Relaxed structures: Ti4N3SO

Biaxial strain was applied to Ti4N3SO in the (001) plane. Positive strain is tensile. Indices refer to the conventional cell of the ordered crystal (Cm). The atoms and the rest of the lattice relaxed, so that the only stress is the imposed one.

Ti4N3SO (Cm), relaxed in r2SCAN (VASP):
{"group": "Cm", "cell": {"a": 10.071, "b": 3.0, "c": 7.911, "beta": 116.91}, "sites": [["N", "2a", 0.0016, 0, 0.9961], ["N", "2a", 0.2101, 0, 0.8167], ["N", "2a", 0.2861, 0.5, 0.1656], ["O", "2a", 0.4052, 0, 0.6571], ["S", "2a", 0.102, 0.5, 0.4085], ["Ti", "2a", 0.1015, 0.5, 0.8847], ["Ti", "2a", 0.1879, 0, 0.2429], ["Ti", "2a", 0.3152, 0.5, 0.7377], ["Ti", "2a", 0.3905, 0, 0.0907]]}

Ti4N3SO (Cm), relaxed in PBEsol (VASP):
{"group": "Cm", "cell": {"a": 9.973, "b": 2.972, "c": 7.792, "beta": 116.91}, "sites": [["N", "2a", 0.2121, 0, 0.8312], ["N", "2a", 0.291, 0.5, 0.1861], ["N", "2a", 0.4975, 0.5, 0.0033], ["O", "2a", 0.0956, 0.5, 0.3493], ["S", "2a", 0.4017, 0, 0.5889], ["Ti", "2a", 0.1089, 0.5, 0.9104], ["Ti", "2a", 0.1843, 0, 0.2639], ["Ti", "2a", 0.3106, 0.5, 0.7531], ["Ti", "2a", 0.3983, 0, 0.1138]]}

Ti4N3SO (Cm), -0.8% biaxial strain in the (001) plane, relaxed in r2SCAN (VASP):
{"group": "Cm", "cell": {"a": 9.99, "b": 2.976, "c": 7.935, "beta": 116.69}, "sites": [["N", "2a", 0.0014, 0, 0.9957], ["N", "2a", 0.2099, 0, 0.8167], ["N", "2a", 0.2866, 0.5, 0.1655], ["O", "2a", 0.4059, 0, 0.6569], ["S", "2a", 0.101, 0.5, 0.4089], ["Ti", "2a", 0.1014, 0.5, 0.8863], ["Ti", "2a", 0.188, 0, 0.2435], ["Ti", "2a", 0.3147, 0.5, 0.7368], ["Ti", "2a", 0.3911, 0, 0.0898]]}

Ti4N3SO (Cm), -0.8% biaxial strain in the (001) plane, relaxed in PBEsol (VASP):
{"group": "Cm", "cell": {"a": 9.893, "b": 2.948, "c": 7.819, "beta": 116.72}, "sites": [["N", "2a", 0.2117, 0, 0.8312], ["N", "2a", 0.2912, 0.5, 0.1861], ["N", "2a", 0.4976, 0.5, 0.0037], ["O", "2a", 0.0947, 0.5, 0.3495], ["S", "2a", 0.4028, 0, 0.5886], ["Ti", "2a", 0.1084, 0.5, 0.9112], ["Ti", "2a", 0.1847, 0, 0.2646], ["Ti", "2a", 0.3106, 0.5, 0.7526], ["Ti", "2a", 0.3982, 0, 0.1124]]}

Ti4N3SO (Cm), +0.8% biaxial strain in the (001) plane, relaxed in r2SCAN (VASP):
{"group": "Cm", "cell": {"a": 10.152, "b": 3.024, "c": 7.891, "beta": 117.15}, "sites": [["N", "2a", 0.0017, 0, 0.9965], ["N", "2a", 0.2103, 0, 0.8168], ["N", "2a", 0.2856, 0.5, 0.1655], ["O", "2a", 0.4045, 0, 0.6576], ["S", "2a", 0.103, 0.5, 0.4081], ["Ti", "2a", 0.1016, 0.5, 0.8831], ["Ti", "2a", 0.1877, 0, 0.2422], ["Ti", "2a", 0.3158, 0.5, 0.7386], ["Ti", "2a", 0.3898, 0, 0.0915]]}

Ti4N3SO (Cm), +0.8% biaxial strain in the (001) plane, relaxed in PBEsol (VASP):
{"group": "Cm", "cell": {"a": 10.053, "b": 2.996, "c": 7.771, "beta": 117.12}, "sites": [["N", "2a", 0.0027, 0, 0.997], ["N", "2a", 0.2091, 0, 0.814], ["N", "2a", 0.2875, 0.5, 0.1688], ["O", "2a", 0.4036, 0, 0.6511], ["S", "2a", 0.0994, 0.5, 0.4106], ["Ti", "2a", 0.1017, 0.5, 0.8847], ["Ti", "2a", 0.1893, 0, 0.2463], ["Ti", "2a", 0.3161, 0.5, 0.737], ["Ti", "2a", 0.3906, 0, 0.0904]]}

Ti4N3SO (Cm), +1.6% biaxial strain in the (001) plane, relaxed in r2SCAN (VASP):
{"group": "Cm", "cell": {"a": 10.232, "b": 3.048, "c": 7.876, "beta": 117.42}, "sites": [["N", "2a", 0.2151, 0, 0.8346], ["N", "2a", 0.2893, 0.5, 0.1831], ["N", "2a", 0.4982, 0.5, 0.0032], ["O", "2a", 0.096, 0.5, 0.3418], ["S", "2a", 0.396, 0, 0.5923], ["Ti", "2a", 0.111, 0.5, 0.9076], ["Ti", "2a", 0.1837, 0, 0.2604], ["Ti", "2a", 0.3125, 0.5, 0.7585], ["Ti", "2a", 0.3981, 0, 0.1186]]}

Ti4N3SO (Cm), +1.6% biaxial strain in the (001) plane, relaxed in PBEsol (VASP):
{"group": "Cm", "cell": {"a": 10.133, "b": 3.019, "c": 7.755, "beta": 117.35}, "sites": [["N", "2a", 0.0028, 0, 0.9972], ["N", "2a", 0.2093, 0, 0.8141], ["N", "2a", 0.2869, 0.5, 0.1687], ["O", "2a", 0.4029, 0, 0.6519], ["S", "2a", 0.1006, 0.5, 0.4102], ["Ti", "2a", 0.1019, 0.5, 0.8832], ["Ti", "2a", 0.1891, 0, 0.2455], ["Ti", "2a", 0.3165, 0.5, 0.7379], ["Ti", "2a", 0.39, 0, 0.0912]]}

Ti4N3SO (Cm), +1.6% biaxial strain in the (001) plane, other dimensions held, relaxed in r2SCAN (VASP):
{"group": "Cm", "cell": {"a": 10.232, "b": 3.048, "c": 7.938, "beta": 117.28}, "sites": [["N", "2a", 0.2156, 0, 0.8362], ["N", "2a", 0.2893, 0.5, 0.1821], ["N", "2a", 0.4988, 0.5, 0.0035], ["O", "2a", 0.0952, 0.5, 0.3382], ["S", "2a", 0.3947, 0, 0.5938], ["Ti", "2a", 0.1112, 0.5, 0.9081], ["Ti", "2a", 0.1836, 0, 0.259], ["Ti", "2a", 0.3137, 0.5, 0.7613], ["Ti", "2a", 0.3981, 0, 0.1179]]}

Ti4N3SO (Cm), +1.6% biaxial strain in the (001) plane, other dimensions held, relaxed in PBEsol (VASP):
{"group": "Cm", "cell": {"a": 10.133, "b": 3.019, "c": 7.818, "beta": 117.28}, "sites": [["N", "2a", 0.0022, 0, 0.9968], ["N", "2a", 0.2092, 0, 0.8151], ["N", "2a", 0.2866, 0.5, 0.1672], ["O", "2a", 0.4036, 0, 0.6556], ["S", "2a", 0.1021, 0.5, 0.4086], ["Ti", "2a", 0.1018, 0.5, 0.8838], ["Ti", "2a", 0.1881, 0, 0.2425], ["Ti", "2a", 0.3165, 0.5, 0.7394], ["Ti", "2a", 0.3899, 0, 0.0908]]}
